Relaxed structures from a DFT study of Si on O's site in HfZrO4 (Cmmm)

They can include metastable forms and reference structures, such as a clean host or a free molecule. Learned potentials proposed many of the starting structures, and made any amorphous part.

A periodic cell (Hf24O95SiZr24, charge +6), relaxed in r2SCAN:
144
Lattice="-13.71 0 0 -6.855 -6.8707 9.7154 -6.855 6.8707 9.7154" pbc="T T T"
O -4.762 0.005 0.014
Zr -3.434 -0.057 1.647
Zr -9.998 0.222 1.767
O -15.71 -0.049 3.211
O -11.536 0.003 3.2
Hf -6.753 0.073 3.23
O -8.852 0.022 3.332
O -4.719 0.003 3.25
Hf -13.639 0.023 3.362
Zr -6.942 -3.33 4.804
O -6.833 -1.28 4.825
Zr -13.652 -3.418 4.923
O -17.141 -2.117 4.866
O -10.317 -2.116 4.855
O -13.634 -1.319 4.908
Zr -17.058 -0.003 4.875
Zr -10.31 0.008 4.926
O -13.655 1.33 4.896
O -6.797 1.374 4.889
O -17.122 2.121 4.867
O -10.257 2.132 4.852
Zr -13.732 3.455 4.89
O -5.521 -3.412 6.408
Hf -6.821 -0.015 6.414
Hf -17.136 3.486 6.436
Hf -17.119 -3.451 6.457
O -15.046 -3.442 6.486
O -12.34 -3.42 6.521
Hf -10.267 -3.412 6.525
O -8.184 -3.436 6.469
O -15.759 0.002 6.494
Hf -13.683 0.005 6.53
O -11.596 -0.012 6.528
O -8.898 -0.004 6.478
O -4.749 -0.016 6.46
Hf -10.283 3.42 6.488
O -15.055 3.457 6.507
O -12.342 3.458 6.474
O -8.169 3.525 6.512
O -5.529 3.568 6.552
O -6.746 -5.54 7.92
Zr -6.759 -3.358 8.014
Zr -6.922 3.213 8.04
O -13.713 -5.539 8.106
O -17.192 -4.772 8.12
O -10.27 -4.795 8.071
Zr -13.712 -3.429 8.12
O -17.156 -2.119 8.081
O -13.695 -1.315 8.119
O -6.861 -1.328 8.106
Zr -17.128 -0.038 8.084
Zr -10.229 -0.022 8.126
O -6.799 1.289 8.104
O -13.682 1.358 8.092
O -17.207 2.111 8.06
O -10.215 2.106 8.096
Zr -13.643 3.464 8.07
O -17.119 4.765 8.126
O -10.294 4.751 8.106
O -13.698 5.569 8.101
O -10.158 -2.153 8.163
Hf -16.991 3.309 9.605
O -18.826 6.679 9.636
O -15.842 -6.868 9.711
Hf -13.694 -6.863 9.707
O -8.045 -4.009 9.729
O -19.214 -3.469 9.716
O -12.327 -3.48 9.728
Hf -10.293 -3.537 9.727
Hf -17.119 -3.383 9.699
O -15.052 -3.425 9.722
Hf -20.533 -0.063 9.738
O -18.476 0.014 9.709
Hf -13.681 0.045 9.681
O -11.591 0.018 9.722
O -8.883 0.023 9.718
O -15.786 0.067 9.701
O -12.353 3.448 9.729
Hf -10.306 3.413 9.714
O -15.04 3.475 9.703
O -8.178 3.51 9.665
O -19.262 3.864 9.68
O -8.886 6.833 9.695
Hf -7.172 -6.016 9.776
Si -18.996 5.286 10.47
O -17.528 4.948 11.157
O -13.775 -5.53 11.331
O -17.136 -4.695 11.347
Zr -13.701 -3.419 11.332
O -10.156 -2.158 11.279
O -17.143 -2.074 11.327
O -20.567 -1.299 11.345
O -13.705 -1.315 11.271
Zr -17.12 0.024 11.322
Zr -10.235 -0.03 11.325
O -20.558 1.324 11.317
O -13.709 1.36 11.305
O -10.162 2.116 11.345
O -17.185 2.197 11.306
Zr -13.702 3.469 11.335
O -10.254 4.734 11.341
O -20.357 5.522 11.338
O -13.709 5.589 11.346
O -10.256 -4.811 11.361
Zr -20.463 -3.329 11.427
Zr -20.884 3.277 11.459
O -20.41 -5.44 11.584
Hf -13.695 -0.015 12.822
Hf -10.242 -3.454 12.933
O -12.338 -3.411 12.939
O -15.779 0.026 12.932
O -11.614 -0.008 12.91
O -19.302 3.438 12.876
O -15.143 3.543 12.884
O -12.406 3.463 12.948
O -21.875 -3.412 12.964
O -15.025 -3.392 12.971
O -19.184 -3.341 13.011
Hf -17.102 -3.348 12.995
O -22.621 0.002 12.966
Hf -20.542 0.002 13.026
O -18.465 0.017 12.959
Hf -17.225 3.386 13.021
Hf -10.365 3.423 12.98
O -21.973 3.461 13.074
O -13.721 1.407 14.426
O -10.278 -2.112 14.548
O -13.693 -1.263 14.519
Zr -10.291 -0.008 14.527
Zr -13.65 -3.367 14.55
O -17.095 -2.089 14.605
O -20.569 -1.303 14.599
Zr -17.104 -0.01 14.557
O -20.544 1.341 14.582
O -17.15 2.132 14.564
O -10.326 2.097 14.579
Hf -13.7 0.209 15.928
O -11.665 -0.07 16.182
O -22.664 0.014 16.195
Hf -20.558 0.028 16.211
O -18.471 0.006 16.168
O -15.727 -0.032 16.219
Zr -23.965 0.008 17.738
Zr -17.199 -0.037 17.775

A periodic cell (Hf24O95SiZr24, charge +5, atomic moments summing to 0.4 μB), relaxed in r2SCAN:
144
Lattice="-13.71 0 0 -6.855 -6.8707 9.7154 -6.855 6.8707 9.7154" pbc="T T T"
Hf -6.826 0 0.002
O -4.767 0.004 0.017
Zr -3.437 -0.014 1.648
Zr -9.994 0.21 1.742
O -15.719 -0.054 3.216
O -11.557 0.024 3.175
Hf -6.767 0.041 3.248
O -8.869 -0.005 3.334
O -4.73 0.007 3.258
Hf -13.649 0.058 3.349
Zr -13.666 -3.423 4.922
Zr -6.919 -3.366 4.859
O -10.339 -2.117 4.852
O -3.451 -2.124 4.883
O -13.643 -1.311 4.873
O -6.835 -1.292 4.863
Zr -17.074 -0.008 4.88
Zr -10.319 0 4.919
O -13.672 1.325 4.883
O -6.818 1.363 4.876
O -17.129 2.112 4.864
O -10.271 2.124 4.855
Hf -6.837 0.02 6.443
Hf -17.133 3.469 6.432
Hf -17.146 -3.481 6.465
O -15.061 -3.447 6.482
O -12.365 -3.434 6.515
Hf -10.289 -3.415 6.524
O -8.213 -3.429 6.484
O -5.535 -3.446 6.454
O -15.768 -0.018 6.492
Hf -13.698 -0.007 6.534
O -11.615 0.008 6.514
O -8.919 0.01 6.481
O -4.757 -0.007 6.464
O -15.051 3.448 6.497
O -12.349 3.444 6.466
Hf -10.29 3.42 6.491
O -8.182 3.506 6.502
O -5.523 3.526 6.528
O -6.819 -5.558 8.032
O -17.173 2.071 8.033
Zr -6.921 3.333 8.04
O -13.72 -5.547 8.109
O -17.184 -4.807 8.134
O -10.283 -4.773 8.095
Zr -13.726 -3.432 8.129
Zr -6.837 -3.375 8.082
O -17.157 -2.142 8.084
O -10.26 -2.114 8.122
O -13.708 -1.317 8.119
O -6.842 -1.312 8.084
Zr -17.141 -0.07 8.084
Zr -10.258 0.002 8.127
O -13.693 1.348 8.096
O -6.809 1.346 8.13
O -10.245 2.123 8.108
Zr -13.643 3.46 8.07
O -10.3 4.761 8.099
O -13.697 5.562 8.1
O -17.113 4.717 8.154
Hf -16.956 3.217 9.604
Hf -7.032 -6.512 9.717
O -8.174 -3.554 9.712
O -19.227 -3.464 9.719
O -12.365 -3.457 9.731
Hf -10.286 -3.457 9.725
Hf -17.145 -3.405 9.701
O -15.075 -3.433 9.723
Hf -20.548 -0.064 9.72
O -18.481 0.008 9.711
Hf -13.697 0.033 9.704
O -11.612 0.032 9.73
O -8.902 0 9.717
O -15.797 0.066 9.705
O -12.355 3.449 9.737
Hf -10.309 3.446 9.721
O -15.021 3.451 9.713
O -8.179 3.51 9.693
O -8.935 6.838 9.716
O -15.807 6.855 9.717
O -19.177 3.748 9.762
O -18.602 6.602 9.758
Si -18.884 5.174 10.521
O -17.443 4.859 11.247
O -13.781 -5.544 11.344
O -10.267 -4.78 11.342
O -17.132 -4.713 11.344
Zr -13.724 -3.419 11.33
O -17.146 -2.093 11.329
O -10.246 -2.121 11.326
O -20.555 -1.32 11.344
O -13.723 -1.309 11.308
Zr -17.131 -0.006 11.332
Zr -10.254 -0.007 11.328
O -20.575 1.292 11.326
O -13.717 1.353 11.324
O -10.174 2.132 11.347
O -17.157 2.152 11.328
O -20.307 5.5 11.275
O -20.544 -5.528 11.408
Zr -20.561 -3.381 11.357
Zr -13.7 3.463 11.356
O -10.273 4.754 11.354
O -13.711 5.573 11.356
Zr -20.872 3.238 11.456
O -12.362 -3.428 12.943
Hf -10.276 -3.449 12.935
O -15.789 0.019 12.948
Hf -13.707 0.003 12.876
O -11.625 0.014 12.928
O -19.3 3.43 12.871
O -15.129 3.512 12.918
O -21.904 -3.431 12.963
O -19.218 -3.414 12.968
Hf -17.145 -3.365 12.997
O -15.056 -3.402 12.972
O -22.631 -0.007 12.97
Hf -20.547 -0.034 13.014
O -18.473 0.008 12.96
Hf -17.204 3.371 13.023
O -12.406 3.445 12.969
Hf -10.365 3.442 12.982
O -21.974 3.463 13.063
Zr -13.677 -3.393 14.542
O -13.696 -1.283 14.545
Zr -10.304 -0.007 14.532
O -13.725 1.366 14.516
Zr -20.584 -3.417 14.578
O -17.129 -2.095 14.6
O -10.292 -2.113 14.556
O -20.556 -1.319 14.599
Zr -17.113 -0.007 14.566
O -20.552 1.33 14.573
O -17.169 2.123 14.578
O -10.321 2.092 14.576
Hf -13.702 0.116 16.027
O -11.644 -0.056 16.217
O -22.65 -0.015 16.183
Hf -20.549 0.028 16.211
O -18.478 0.01 16.181
O -15.76 -0.012 16.211
Zr -23.915 -0.034 17.741
Zr -17.185 -0.012 17.786

A periodic cell (Hf24O95SiZr24, charge -4), relaxed in r2SCAN:
144
Lattice="-13.71 0 0 -6.855 -6.8707 9.7154 -6.855 6.8707 9.7154" pbc="T T T"
Zr -10.303 -0.187 1.593
Zr -3.504 -0.019 1.655
O -14.232 -1.235 1.785
Hf -13.743 0.068 3.214
O -11.675 -0.044 3.284
O -8.924 0.015 3.304
Hf -6.894 0.017 3.259
O -4.807 -0.04 3.269
O -15.868 0.142 3.287
Zr -10.308 -0.034 4.836
O -3.451 2.09 4.827
Zr -6.789 -3.417 4.854
O -17.135 -2.134 4.883
O -10.234 -2.133 4.88
O -13.75 -1.296 4.858
O -6.852 -1.318 4.864
Zr -3.444 -0.03 4.873
O -13.688 1.341 4.876
O -6.823 1.343 4.863
O -10.306 2.095 4.862
Zr -6.844 3.461 4.938
O -14.991 3.303 6.397
Hf -17.113 -3.501 6.504
O -15.044 -3.458 6.467
O -12.349 -3.399 6.475
Hf -10.269 -3.448 6.474
O -8.18 -3.427 6.488
O -5.485 -3.428 6.515
O -15.79 -0.005 6.48
Hf -13.703 0.009 6.466
O -11.631 -0.02 6.5
O -8.946 -0.009 6.471
Hf -6.87 0.03 6.509
O -4.776 -0.006 6.508
Hf -17.087 3.37 6.47
Hf -10.237 3.424 6.475
O -8.202 3.443 6.46
O -12.344 3.461 6.488
O -5.439 3.544 6.461
O -16.65 4.683 7.925
O -6.916 1.4 7.991
O -13.682 -5.536 8.077
O -6.865 -5.498 8.138
O -17.175 -4.832 8.104
O -10.318 -4.76 8.104
Zr -13.697 -3.426 8.072
Zr -6.849 -3.341 8.11
O -17.102 -2.156 8.101
O -10.258 -2.111 8.105
O -13.717 -1.32 8.096
O -6.853 -1.247 8.141
Zr -17.124 -0.022 8.103
Zr -10.249 -0.002 8.095
O -13.694 1.32 8.1
O -17.1 2.075 8.075
O -10.305 2.108 8.088
Zr -13.753 3.45 8.097
O -10.309 4.759 8.091
O -13.726 5.558 8.091
Zr -6.723 3.672 8.223
O -11.679 -6.86 9.716
Hf -7.12 -6.859 9.714
Hf -13.756 -6.849 9.715
O -9.108 -6.841 9.714
O -15.773 -6.745 9.717
Hf -17.122 -3.528 9.715
O -15.043 -3.465 9.715
O -19.205 -3.401 9.715
O -12.361 -3.412 9.715
Hf -10.289 -3.447 9.716
O -8.208 -3.422 9.715
O -18.467 -0.032 9.715
O -15.772 -0.019 9.715
Hf -13.689 0.012 9.714
O -11.609 -0.021 9.715
O -8.908 0.072 9.715
Hf -20.507 0.331 9.715
O -19.195 2.749 9.718
O -15.04 3.365 9.716
O -12.38 3.433 9.714
Hf -10.261 3.421 9.715
O -8.234 3.372 9.714
Hf -17.193 3.471 9.716
Si -18.788 5.476 9.714
Zr -20.435 3.671 11.207
O -20.574 -5.499 11.291
O -17.177 -4.832 11.325
O -10.317 -4.761 11.326
Zr -20.559 -3.342 11.32
O -17.102 -2.157 11.329
O -10.259 -2.111 11.326
O -13.718 -1.32 11.333
O -20.564 -1.247 11.289
Zr -17.124 -0.022 11.327
Zr -10.247 -0.002 11.335
O -13.693 1.32 11.329
O -10.304 2.108 11.342
Zr -13.748 3.45 11.332
O -10.309 4.758 11.339
O -13.726 5.557 11.339
O -13.682 -5.536 11.353
Zr -13.696 -3.426 11.358
O -20.629 1.4 11.44
O -17.099 2.074 11.355
O -16.659 4.682 11.505
Hf -17.113 -3.502 12.925
O -21.89 -3.427 12.942
O -19.196 -3.428 12.915
Hf -20.58 0.029 12.921
O -18.486 -0.006 12.922
O -11.631 -0.02 12.928
O -12.343 3.462 12.943
O -15.044 -3.458 12.962
O -12.349 -3.399 12.955
Hf -10.269 -3.448 12.958
O -22.657 -0.009 12.961
O -15.79 -0.005 12.951
Hf -13.703 0.009 12.963
O -14.99 3.306 13.031
O -21.911 3.442 12.971
Hf -17.085 3.369 12.962
Hf -10.236 3.424 12.956
O -19.148 3.546 12.966
O -17.135 -2.134 14.546
Zr -20.552 3.46 14.492
Zr -20.499 -3.418 14.576
O -23.944 -2.133 14.55
O -20.563 -1.319 14.567
O -13.751 -1.295 14.571
Zr -17.154 -0.031 14.557
Zr -10.311 -0.034 14.594
O -20.532 1.343 14.567
O -13.687 1.343 14.553
O -17.161 2.089 14.604
O -10.309 2.095 14.568
O -22.634 0.016 16.124
O -11.677 -0.048 16.15
O -15.869 0.139 16.145
Hf -20.605 0.017 16.17
O -18.518 -0.041 16.16
Hf -13.745 0.07 16.214
O -14.225 -1.233 17.644
Zr -24.009 -0.187 17.837
Zr -17.218 -0.018 17.776

A periodic cell (Hf24O95SiZr24, charge -3, atomic moments summing to 0.7 μB), relaxed in r2SCAN:
144
Lattice="-13.71 0 0 -6.855 -6.8707 9.7154 -6.855 6.8707 9.7154" pbc="T T T"
Zr -10.234 -0.141 1.64
Zr -3.483 -0.009 1.657
O -14.178 -1.225 1.765
Hf -13.733 0.064 3.222
O -11.648 -0.047 3.252
O -8.919 0.009 3.318
Hf -6.872 0.021 3.263
O -4.795 -0.029 3.264
O -15.847 0.136 3.286
O -3.437 2.097 4.824
Zr -6.771 -3.415 4.856
O -17.121 -2.124 4.879
O -10.235 -2.125 4.879
O -13.722 -1.288 4.858
O -6.834 -1.312 4.861
Zr -17.146 -0.017 4.875
Zr -10.317 -0.026 4.862
O -13.659 1.345 4.876
O -6.81 1.35 4.86
O -10.298 2.101 4.864
Zr -6.822 3.465 4.93
O -14.979 3.31 6.393
Hf -17.098 -3.481 6.497
O -15.028 -3.444 6.462
O -12.335 -3.398 6.479
Hf -10.251 -3.439 6.479
O -8.163 -3.412 6.487
O -5.468 -3.412 6.518
O -15.776 0.005 6.476
Hf -13.692 0.019 6.473
O -11.618 -0.011 6.512
O -8.935 -0.009 6.463
Hf -6.855 0.03 6.504
O -4.762 0.003 6.51
Hf -17.069 3.381 6.466
Hf -10.225 3.434 6.479
O -12.331 3.472 6.498
O -8.181 3.455 6.465
O -5.431 3.548 6.482
O -16.652 4.686 7.933
O -6.921 1.414 7.974
O -13.691 -5.532 8.081
O -6.845 -5.483 8.129
O -17.144 -4.821 8.102
O -10.297 -4.754 8.105
Zr -13.686 -3.417 8.076
Zr -6.833 -3.31 8.11
O -17.086 -2.145 8.102
O -10.241 -2.103 8.108
O -13.705 -1.312 8.098
O -6.834 -1.225 8.147
Zr -17.103 -0.013 8.104
Zr -10.219 0.007 8.105
O -13.684 1.328 8.102
O -17.096 2.086 8.08
O -10.285 2.117 8.091
Zr -13.754 3.458 8.098
O -10.291 4.768 8.093
O -13.732 5.568 8.095
Zr -6.728 3.65 8.206
O -11.668 -6.853 9.716
O -15.79 -6.761 9.718
Hf -13.727 -6.841 9.717
O -9.084 -6.836 9.717
Hf -7.1 -6.778 9.716
Hf -17.107 -3.504 9.716
O -15.029 -3.454 9.716
O -19.188 -3.394 9.716
O -12.347 -3.412 9.716
Hf -10.273 -3.438 9.716
O -8.189 -3.419 9.716
O -18.448 -0.023 9.716
O -15.756 -0.008 9.717
Hf -13.67 0.02 9.716
O -11.591 -0.013 9.716
O -8.882 0.09 9.716
Hf -20.47 0.376 9.716
O -19.217 2.717 9.718
O -15.041 3.366 9.721
O -12.374 3.447 9.713
Hf -10.261 3.434 9.715
O -8.221 3.398 9.716
Hf -17.187 3.464 9.717
Si -18.753 5.531 9.711
Zr -20.439 3.649 11.227
O -20.551 -5.484 11.304
O -17.147 -4.821 11.329
O -10.297 -4.754 11.328
Zr -20.545 -3.311 11.323
O -17.086 -2.146 11.33
O -10.241 -2.103 11.325
O -13.706 -1.313 11.334
O -20.544 -1.226 11.285
Zr -17.104 -0.013 11.328
Zr -10.22 0.008 11.327
O -13.68 1.327 11.331
O -10.287 2.117 11.341
Zr -13.739 3.455 11.333
O -10.293 4.768 11.339
O -13.73 5.567 11.337
O -13.69 -5.532 11.352
Zr -13.684 -3.417 11.357
O -17.097 2.085 11.353
O -20.634 1.414 11.458
O -16.667 4.687 11.5
Hf -17.097 -3.482 12.934
O -21.873 -3.411 12.945
O -19.179 -3.413 12.914
Hf -20.566 0.029 12.928
O -18.473 0.002 12.923
O -11.618 -0.011 12.92
O -19.141 3.55 12.949
O -12.329 3.471 12.938
O -15.028 -3.444 12.97
O -12.335 -3.397 12.954
Hf -10.25 -3.438 12.955
O -22.646 -0.009 12.97
O -15.776 0.005 12.957
Hf -13.693 0.017 12.959
O -14.978 3.314 13.034
Hf -17.067 3.38 12.968
Hf -10.224 3.434 12.954
O -21.89 3.455 12.968
Zr -20.531 3.465 14.503
Zr -20.474 -3.415 14.577
O -23.946 -2.124 14.555
O -17.123 -2.124 14.553
O -20.543 -1.312 14.571
O -13.721 -1.288 14.575
Zr -17.146 -0.018 14.557
Zr -10.319 -0.025 14.57
O -20.518 1.35 14.572
O -13.66 1.347 14.556
O -17.147 2.096 14.609
O -10.297 2.102 14.568
O -22.628 0.009 16.111
O -15.847 0.134 16.146
Hf -20.58 0.021 16.169
O -18.505 -0.029 16.169
O -11.648 -0.047 16.183
Hf -13.732 0.066 16.209
O -14.175 -1.222 17.668
Zr -23.935 -0.141 17.792
Zr -17.192 -0.009 17.775

A periodic cell (Hf24O95SiZr24, charge -2), relaxed in r2SCAN:
144
Lattice="-13.71 0 0 -6.855 -6.8707 9.7154 -6.855 6.8707 9.7154" pbc="T T T"
Zr -3.454 0.003 1.666
Zr -10.156 0.06 1.68
O -14.209 1.242 1.774
Hf -13.727 -0.053 3.228
O -15.852 -0.141 3.304
O -11.648 0.012 3.258
Hf -6.858 -0.019 3.27
O -4.796 0.024 3.257
O -8.912 -0.011 3.373
O -3.46 -2.103 4.832
Zr -13.687 3.402 4.817
O -10.311 -2.117 4.865
O -13.686 -1.348 4.876
O -6.811 -1.35 4.871
Zr -10.343 0.012 4.881
Zr -3.451 0.011 4.884
O -13.728 1.291 4.862
O -6.835 1.315 4.871
O -17.129 2.121 4.874
O -10.269 2.117 4.88
Zr -6.773 3.422 4.862
O -14.997 -3.336 6.414
O -12.341 -3.465 6.493
O -5.468 -3.54 6.511
Hf -17.077 -3.386 6.47
Hf -10.252 -3.435 6.48
O -8.181 -3.413 6.469
O -15.799 -0.016 6.484
Hf -13.722 -0.024 6.477
O -11.645 -0.004 6.522
O -8.957 0.005 6.48
Hf -6.882 -0.024 6.499
O -4.789 -0.013 6.515
O -15.039 3.435 6.461
O -12.352 3.401 6.481
Hf -10.262 3.431 6.483
O -8.178 3.411 6.483
O -5.482 3.416 6.522
Hf -17.113 3.463 6.502
O -16.731 -4.702 7.942
O -7.288 -5.607 7.956
O -6.955 -1.388 8.016
O -13.738 -5.569 8.095
O -10.306 -4.772 8.089
Zr -6.801 -3.58 8.125
Zr -13.737 -3.453 8.105
O -17.122 -2.11 8.094
O -10.279 -2.128 8.111
O -13.699 -1.331 8.105
Zr -17.138 -0.018 8.11
Zr -10.26 -0.013 8.114
O -6.855 1.25 8.142
O -13.725 1.31 8.099
O -17.111 2.125 8.106
O -10.266 2.101 8.11
Zr -6.852 3.335 8.106
Zr -13.7 3.415 8.083
O -17.154 4.795 8.107
O -10.313 4.75 8.107
O -13.706 5.531 8.084
O -6.869 5.495 8.113
Hf -17.184 -3.537 9.716
O -12.374 -3.463 9.728
Hf -10.279 -3.463 9.722
O -8.191 -3.5 9.72
O -15.05 -3.386 9.706
O -19.248 -2.881 9.683
Hf -20.533 -0.253 9.723
O -8.921 -0.055 9.725
O -18.482 0 9.719
O -15.786 -0.004 9.723
Hf -13.704 -0.02 9.718
O -11.622 0.004 9.724
O -19.213 3.406 9.723
O -15.049 3.441 9.714
O -12.367 3.417 9.721
Hf -10.29 3.429 9.72
O -8.205 3.424 9.715
Hf -17.131 3.467 9.719
Hf -7.112 6.747 9.708
O -15.802 6.769 9.709
Hf -13.728 6.839 9.718
O -11.679 6.852 9.735
O -9.095 6.857 9.701
Si -18.736 -5.663 9.814
O -13.755 -5.572 11.346
Zr -20.472 -3.633 11.28
Zr -13.771 -3.461 11.338
O -17.138 -2.121 11.341
O -10.276 -2.125 11.33
O -13.708 -1.334 11.33
Zr -17.136 -0.024 11.332
Zr -10.262 -0.012 11.338
O -20.575 1.24 11.298
O -13.726 1.31 11.338
O -17.115 2.118 11.334
O -10.265 2.103 11.332
Zr -20.566 3.332 11.33
Zr -13.712 3.414 11.344
O -17.129 4.789 11.341
O -10.298 4.753 11.329
O -20.599 5.485 11.316
O -10.296 -4.769 11.353
O -20.632 -1.404 11.415
O -13.728 5.532 11.358
O -16.66 -4.702 11.497
O -19.169 -3.553 12.924
O -12.341 -3.466 12.932
Hf -20.588 -0.044 12.938
O -18.499 -0.013 12.931
O -11.643 -0.001 12.93
O -19.198 3.413 12.92
Hf -17.119 3.447 12.944
O -12.354 3.408 12.949
O -21.886 -3.427 12.959
Hf -17.07 -3.404 12.968
Hf -10.244 -3.43 12.959
O -14.993 -3.313 13.043
O -22.668 -0.003 12.973
O -15.801 -0.023 12.956
Hf -13.72 -0.027 12.954
O -21.893 3.409 12.956
O -15.043 3.434 12.976
Hf -10.265 3.438 12.954
O -17.162 -2.108 14.607
O -10.313 -2.109 14.578
O -20.539 -1.355 14.571
O -13.678 -1.342 14.562
Zr -17.163 0 14.561
Zr -10.339 0.022 14.579
O -20.564 1.307 14.566
O -13.742 1.298 14.569
O -23.979 2.121 14.558
O -17.126 2.113 14.567
Zr -20.504 3.415 14.575
Zr -13.682 3.41 14.599
O -22.65 -0.013 16.116
O -15.865 -0.119 16.161
Hf -20.604 -0.018 16.171
O -18.528 0.018 16.164
Hf -13.759 -0.038 16.198
O -11.669 0.045 16.196
Zr -17.233 -0.004 17.781
Zr -23.968 0.096 17.796

A periodic cell (Hf12O47SiZr12, charge -2), relaxed in r2SCAN:
72
Lattice="6.855 -6.8707 0 -6.855 -6.8707 0 0 0 -9.7154" pbc="T T T"
O -1.36 -10.334 -9.692
Hf 3.386 -10.294 -9.713
Hf -3.488 -10.068 -9.71
O 4.646 -6.877 -9.7
O -2.005 -6.727 -9.696
Hf 0.028 -6.716 -9.71
Hf 6.632 -6.702 -9.697
O 1.289 -3.679 -9.671
O -1.372 -3.443 -9.705
O -0.033 -12.375 -8.069
Zr -0.057 -10.233 -8.086
O 3.417 -8.971 -8.087
O -0.003 -8.146 -8.111
Zr -3.342 -6.88 -8.091
Zr 3.365 -6.814 -8.069
O -3.42 -4.747 -8.085
O 3.389 -4.727 -8.109
Zr -0.041 -3.365 -8.074
O -0.026 -5.517 -8.022
O -0.336 -1.32 -7.992
O -3.028 -9.016 -7.929
Hf -3.377 -10.34 -6.467
O 1.373 -10.276 -6.522
Hf -6.851 -6.872 -6.476
O -4.793 -6.901 -6.48
Hf -0.014 -6.867 -6.453
O 2.068 -6.881 -6.46
O 4.74 -6.784 -6.462
Hf -3.409 -3.44 -6.479
O 1.37 -3.341 -6.503
O -1.285 -10.382 -6.399
O -2.038 -6.86 -6.366
O -1.336 -3.488 -6.408
O 0.051 -12.421 -4.857
Zr 0.109 -10.328 -4.851
Zr -3.473 -6.901 -4.862
Zr 3.445 -6.874 -4.854
O 0.107 -5.518 -4.855
O 3.396 -4.78 -4.852
O -3.507 -4.747 -4.853
O -3.423 -9.003 -4.848
O 3.445 -8.981 -4.85
O 0.059 -8.206 -4.845
Zr 0.062 -3.417 -4.837
O -0.039 -1.31 -4.843
O -2.019 -6.846 -3.387
O -1.282 -10.415 -3.321
Hf 0.012 -6.846 -3.252
O 4.743 -6.759 -3.257
O -1.326 -3.484 -3.263
Hf -3.368 -10.338 -3.237
O 1.366 -10.275 -3.171
O -4.776 -6.881 -3.24
O 2.08 -6.877 -3.235
Hf -6.829 -6.85 -3.214
Hf -3.406 -3.441 -3.224
O 1.381 -3.331 -3.179
O -2.943 -9.024 -1.779
O -0.022 -5.498 -1.671
O -0.393 -1.3 -1.728
O -0.058 -12.364 -1.618
Zr -0.092 -10.224 -1.616
O 3.418 -8.968 -1.617
O -0.022 -8.134 -1.597
Zr -3.251 -6.869 -1.641
Zr 3.403 -6.817 -1.639
O -3.395 -4.746 -1.622
O 3.381 -4.72 -1.582
Zr -0.012 -3.321 -1.594
Si -4.891 -7.793 -0.068
O 1.312 -10.296 -0.003
O 2.059 -6.854 -0.002
